Relaxed structures: YMoN3

One point defect at a time was put into YMoN3: Mo vacancy; Y interstitial. The perfect cell has 30 atoms. Its lattice was held, and the atoms relaxed.

A neutral Mo vacancy in YMoN3 (Ama2), 30-atom cell, spin-polarized, relaxed in r2SCAN:
29
Lattice="3.7408 0 -5.4048 -3.7408 7.2263 -2.7024 3.7408 7.2263 2.7024" pbc="T T T"
N 0.299 6.967 -6.606
Mo 1.136 8.615 -5.708
Y 2.719 2.419 -5.276
N 2.477 4.817 -5.237
N 4.72 2.878 -4.035
N 1.047 9.265 -4.02
N 4.669 8.907 -3.879
N 0.939 2.689 -3.788
N 2.97 11.642 -3.753
N -0.841 5.686 -3.721
N 2.987 0.759 -3.597
Y -0.928 9.543 -2.769
Mo 2.715 13.286 -2.741
Y 0.86 4.603 -2.628
Y 2.898 9.738 -2.595
Y 4.859 4.453 -2.318
N 0.868 1.327 -1.164
N 2.684 4.286 -1.232
N 1.607 6.977 -1.19
N 0.936 10.254 -1.146
N -0.8 4.618 -0.977
N 2.652 7.99 -0.922
N -0.887 8.105 -0.862
N 4.624 6.169 -0.723
Mo 2.825 5.83 -0.175
Mo 4.634 8.171 -0.168
Mo 0.84 8.668 -0.237
Y 0.888 12.264 0.168
N 2.651 5.463 1.554

A neutral Mo vacancy in YMoN3 (Ama2), 30-atom cell, spin-polarized, relaxed in PBEsol:
29
Lattice="3.7177 0 -5.3735 -3.7177 7.1807 -2.6868 3.7177 7.1807 2.6868" pbc="T T T"
N 0.278 6.931 -6.604
Mo 1.115 8.564 -5.678
Y 2.708 2.388 -5.259
N 2.404 4.766 -5.229
N 4.677 2.876 -4.018
N 1.038 9.244 -3.996
N 0.942 2.67 -3.777
N 4.637 8.847 -3.846
N -0.828 5.634 -3.674
N 2.972 11.56 -3.726
N 2.957 0.749 -3.587
Y -0.927 9.493 -2.751
Mo 2.717 13.189 -2.717
Y 0.861 4.556 -2.597
Y 2.88 9.675 -2.577
Y 4.822 4.409 -2.273
N 0.874 1.331 -1.151
N 2.677 4.263 -1.223
N 1.603 6.943 -1.206
N 0.929 10.197 -1.15
N -0.751 4.616 -0.945
N 2.647 7.934 -0.918
N -0.886 8.046 -0.862
N 4.613 6.125 -0.704
Mo 2.81 5.807 -0.161
Mo 4.608 8.124 -0.181
Mo 0.828 8.611 -0.24
Y 0.868 12.187 0.143
N 2.623 5.415 1.567

A neutral Mo vacancy in YMoN3 (Ama2), 30-atom cell, spin-polarized, relaxed in r2SCAN+rVV10:
29
Lattice="3.7373 0 -5.3851 -3.7373 7.1953 -2.6925 3.7373 7.1953 2.6925" pbc="T T T"
N 0.284 6.946 -6.598
Mo 1.141 8.571 -5.694
Y 2.713 2.421 -5.258
N 2.514 4.828 -5.159
N 4.729 2.862 -4.033
N 1.054 9.228 -4.008
N 4.664 8.831 -3.854
N 0.934 2.693 -3.772
N -0.844 5.674 -3.699
N 2.978 11.586 -3.74
N 2.974 0.769 -3.575
Y -0.925 9.477 -2.778
Mo 2.714 13.226 -2.734
Y 0.872 4.615 -2.618
Y 2.894 9.687 -2.584
Y 4.85 4.432 -2.316
N 0.855 1.313 -1.157
N 2.683 4.259 -1.226
N 1.601 6.935 -1.224
N 0.934 10.203 -1.131
N -0.821 4.633 -0.946
N 2.647 7.943 -0.919
N -0.886 8.043 -0.869
N 4.625 6.137 -0.724
Mo 2.822 5.811 -0.175
Mo 4.628 8.138 -0.173
Mo 0.836 8.611 -0.235
Y 0.886 12.221 0.156
N 2.64 5.454 1.554

A neutral Y interstitial in YMoN3 (Ama2), 30-atom cell, relaxed in r2SCAN:
31
Lattice="3.7408 0 -5.4048 -3.7408 7.2263 -2.7024 3.7408 7.2263 2.7024" pbc="T T T"
N 0.854 6.422 -6.383
Mo 2.742 6.076 -5.724
Mo 0.917 8.394 -5.659
Y 2.743 3.097 -4.956
N 2.771 5.331 -4.092
N 0.906 8.897 -3.959
N 4.723 2.836 -3.95
N -1.032 5.724 -3.919
N 4.804 8.835 -3.869
N 2.829 11.546 -3.858
N 0.773 2.892 -3.784
N 2.738 0.934 -3.581
Y 6.466 7.49 -3.084
Mo 2.771 13.264 -2.948
Y 0.822 4.885 -2.694
Y 2.811 9.626 -2.674
Y -0.991 9.64 -2.642
Y 4.729 4.495 -2.497
N 2.742 4.307 -1.304
N -0.95 4.446 -1.314
N 0.96 10.011 -1.253
N 0.78 1.437 -1.135
N 4.678 6.412 -1.053
N 0.935 6.422 -0.865
N 2.784 7.952 -0.806
N -0.923 8.099 -0.781
Mo 2.8 5.917 -0.38
Mo 0.919 8.435 -0.271
Mo 4.62 8.426 -0.234
Y 0.943 11.83 0.115
N 2.801 5.487 1.415

A neutral Y interstitial in YMoN3 (Ama2), 30-atom cell, relaxed in PBEsol:
31
Lattice="3.7177 0 -5.3735 -3.7177 7.1807 -2.6868 3.7177 7.1807 2.6868" pbc="T T T"
N 0.862 6.391 -6.337
Mo 2.732 6.01 -5.707
Mo 0.917 8.381 -5.665
Y 2.712 3.058 -4.925
N 2.753 5.266 -4.068
N 4.705 2.832 -3.967
N 0.929 8.98 -3.985
N -1.019 5.718 -3.86
N 4.76 8.799 -3.846
N 2.841 11.484 -3.811
N 0.769 2.866 -3.739
N 2.728 0.935 -3.546
Y 6.358 7.418 -3.049
Mo 2.763 13.205 -2.913
Y 0.834 4.849 -2.685
Y -0.974 9.57 -2.66
Y 2.811 9.581 -2.635
Y 4.711 4.406 -2.421
N 2.714 4.271 -1.298
N -0.941 4.399 -1.314
N 0.941 9.958 -1.261
N 0.74 1.388 -1.092
N 4.658 6.365 -1.067
N 0.925 6.379 -0.865
N 2.757 7.901 -0.827
N -0.92 8.028 -0.813
Mo 2.79 5.885 -0.371
Mo 0.911 8.385 -0.279
Mo 4.582 8.34 -0.21
Y 0.929 11.764 0.11
N 2.78 5.429 1.418

A neutral Y interstitial in YMoN3 (Ama2), 30-atom cell, relaxed in r2SCAN+rVV10:
31
Lattice="3.7373 0 -5.3851 -3.7373 7.1953 -2.6925 3.7373 7.1953 2.6925" pbc="T T T"
N 0.853 6.386 -6.361
Mo 2.742 6.049 -5.705
Mo 0.916 8.345 -5.629
Y 2.748 3.075 -4.938
N 2.78 5.313 -4.069
N 4.723 2.82 -3.928
N -1.044 5.721 -3.891
N 0.905 8.819 -3.922
N 4.805 8.812 -3.853
N 0.769 2.886 -3.773
N 2.82 11.495 -3.842
N 2.733 0.934 -3.561
Y 6.451 7.452 -3.07
Mo 2.765 13.214 -2.933
Y 0.821 4.881 -2.697
Y 2.811 9.573 -2.675
Y -0.996 9.592 -2.639
Y 4.726 4.486 -2.501
N 2.739 4.281 -1.312
N -0.94 4.421 -1.313
N 0.962 9.976 -1.258
N 0.768 1.438 -1.118
N 4.673 6.393 -1.061
N 0.937 6.398 -0.865
N 2.781 7.919 -0.803
N -0.919 8.064 -0.778
Mo 2.8 5.886 -0.385
Mo 0.92 8.409 -0.275
Mo 4.613 8.398 -0.229
Y 0.941 11.777 0.122
N 2.801 5.451 1.408
